Relaxed structures: SrAl2SnO6

In SrAl2SnO6 at 12 GPa, every Sn atom was replaced by Ti, Hf or Pb. Each began in the structure of SrAl2SnO6, and the atoms and the lattice relaxed at 12 GPa within its symmetry.

SrAl2PbO6 (R32), at 12 GPa, relaxed in PBEsol (Quantum ESPRESSO):
{"group": "R32", "cell": {"a": 5.217, "c": 12.728}, "sites": [["Al", "6c", 0, 0, 0.2542], ["O", "9d", 0, 0.4525, 0], ["O", "9e", 0, 0.5886, 0.5], ["Pb", "3b", 0, 0, 0.5], ["Sr", "3a", 0, 0, 0]]}
